Relaxed structures from a DFT study of interstitial Zn in MoS2 (R3m)

They can include metastable forms and reference structures, such as a clean host or a free molecule. Learned potentials proposed many of the starting structures, and made any amorphous part.

A periodic cell (Mo16S32Zn), relaxed in DD-RSH-CAM:
49
Lattice="6.3508 -3.6667 -6.1949 0 7.3333 -6.1949 6.3508 3.6667 6.1949" pbc="T T T"
Zn 7.935 4.576 -9.217
S 6.346 -1.828 -7.743
S 4.774 0.931 -7.701
S 7.939 0.935 -7.71
S 3.188 3.663 -7.715
S 4.779 6.41 -7.699
S 7.939 6.429 -7.652
S 11.097 6.408 -7.701
S 6.336 3.658 -7.637
S 9.541 3.658 -7.637
Mo 3.175 1.835 -6.176
Mo 6.361 1.812 -6.137
Mo 9.52 1.812 -6.138
Mo 4.741 4.593 -6.141
Mo 7.941 4.586 -6.082
Mo 11.138 4.592 -6.142
Mo 6.348 7.339 -6.139
Mo 9.532 7.337 -6.139
S 6.356 -1.838 -4.677
S 1.588 6.423 -4.674
S 4.75 0.894 -4.64
S 7.94 0.883 -4.622
S 3.15 3.667 -4.632
S 6.326 3.655 -4.591
S 9.554 3.655 -4.591
S 4.737 6.435 -4.633
S 7.94 6.445 -4.58
S 11.142 6.434 -4.633
S 7.939 10.069 -1.564
S 3.181 1.839 -1.548
S 6.367 1.82 -1.514
S 9.514 1.82 -1.513
S 4.755 4.598 -1.507
S 7.94 4.581 -1.516
S 6.34 7.33 -1.52
Mo 3.166 -0.004 -0.016
Mo 1.589 2.75 -0.011
Mo 4.785 2.749 -0.017
Mo 7.941 2.747 0.022
Mo 11.096 2.748 -0.017
Mo 6.355 5.501 0.019
Mo 7.94 8.234 -0.015
S 3.173 1.83 1.519
S 6.351 1.849 1.567
S 9.529 1.848 1.566
S 4.78 4.561 1.554
S 7.94 4.586 1.552
S 6.38 7.333 1.562
Mo 6.363 3.661 6.178
